Relaxed structures: CaMg5Te6

The amount of Ga in CaMg5Te6 was varied, by putting it in place of one Mg atom (site 5 of 5) in cells of 24 and 12 atoms. In each cell the atoms and the lattice relaxed.

CaMg5Te6 (Cm), relaxed in LDA (SIESTA):
{"group": "Cm", "cell": {"a": 24.226, "b": 4.596, "c": 7.403, "beta": 90.18}, "sites": [["Ca", "2a", 0.279, 0.5, 0.9895], ["Mg", "2a", 0.0552, 0.5, 0.4942], ["Mg", "2a", 0.1063, 0, 0.9984], ["Mg", "2a", 0.22, 0, 0.4956], ["Mg", "2a", 0.3916, 0.5, 0.4949], ["Mg", "2a", 0.4484, 0, 0.995], ["Te", "2a", 0.0554, 0.5, 0.8709], ["Te", "2a", 0.1102, 0, 0.3742], ["Te", "2a", 0.2125, 0, 0.8685], ["Te", "2a", 0.2793, 0.5, 0.3969], ["Te", "2a", 0.3967, 0.5, 0.8702], ["Te", "2a", 0.4455, 0, 0.3717]]}

Ga substituting for Mg (site 5 of 5) in CaMg5Te6 (Cm), 10% Ga, spin-polarized, relaxed in PBEsol (VASP):
24
Lattice="0.0163 -4.6317 7.4009 -0.0223 -4.6322 -7.4012 12.2019 2.324 0.0312" pbc="T T T"
Te 9.506 -2.244 -4.607
Te 5.395 -4.629 -4.414
Ga 10.793 -4.622 -3.798
Mg 2.651 -4.626 -3.731
Mg 6.822 -2.292 -3.717
Te 7.033 -6.953 -0.954
Te 10.848 -4.623 -0.998
Te 7.037 -2.304 -0.953
Te 2.489 -4.631 -0.948
Te 10.846 0.006 -0.881
Ca 5.388 -4.626 -0.084
Ca 5.376 0.004 -0.071
Mg 1.238 -6.945 -0.048
Mg 9.615 -6.915 -0.002
Mg 1.257 -2.318 -0.014
Mg 9.617 -2.332 0.003
Te 1.344 -6.952 2.752
Te 9.525 -2.372 2.799
Te 1.334 -2.304 2.781
Te 5.364 -4.632 2.974
Mg 2.635 -4.632 3.671
Mg 10.901 -4.627 3.729
Mg 6.837 -2.337 3.683
Te 2.499 -4.634 6.455

Ga substituting for Mg (site 5 of 5) in CaMg5Te6 (Cm), 10% Ga, spin-polarized, relaxed in LDA (SIESTA):
24
Lattice="0.0137 -4.6132 7.3615 -0.0216 -4.614 -7.362 12.1485 2.3171 0.0284" pbc="T T T"
Te 9.455 -2.214 -4.584
Te 5.377 -4.609 -4.401
Ga 10.736 -4.603 -3.805
Mg 2.647 -4.603 -3.708
Mg 6.785 -2.273 -3.701
Te 10.801 -4.603 -1.005
Te 6.976 -6.932 -0.942
Te 2.501 -4.613 -0.933
Te 6.98 -2.286 -0.94
Te 10.799 0.007 -0.855
Mg 1.235 -6.92 -0.052
Ca 5.372 -4.608 -0.101
Ca 5.357 0.006 -0.054
Mg 9.562 -6.878 -0.008
Mg 1.263 -2.307 -0.012
Mg 9.564 -2.33 -0.002
Te 1.336 -6.924 2.74
Te 9.472 -2.382 2.783
Te 1.337 -2.291 2.772
Te 5.335 -4.613 2.918
Mg 2.627 -4.615 3.649
Mg 10.859 -4.608 3.728
Mg 6.797 -2.336 3.66
Te 2.515 -4.614 6.427

Ga substituting for Mg (site 5 of 5) in CaMg5Te6 (Cm), 20% Ga, relaxed in PBEsol (VASP):
12
Lattice="0 -5.0613 0 0.0389 0 6.7905 -11.7223 2.5307 -0.0608" pbc="T T T"
Te -10.4 0 2.648
Te -2.246 0 2.688
Te -6.401 -2.531 2.751
Mg -9.207 -2.531 3.238
Ga -1.42 -2.531 3.184
Mg -5.061 0 3.247
Te -1.413 -2.531 5.928
Te -9.499 -2.531 6.018
Te -5.006 0 6.056
Ca -6.511 -2.531 6.353
Mg -10.512 0 6.664
Mg -2.336 0 6.679
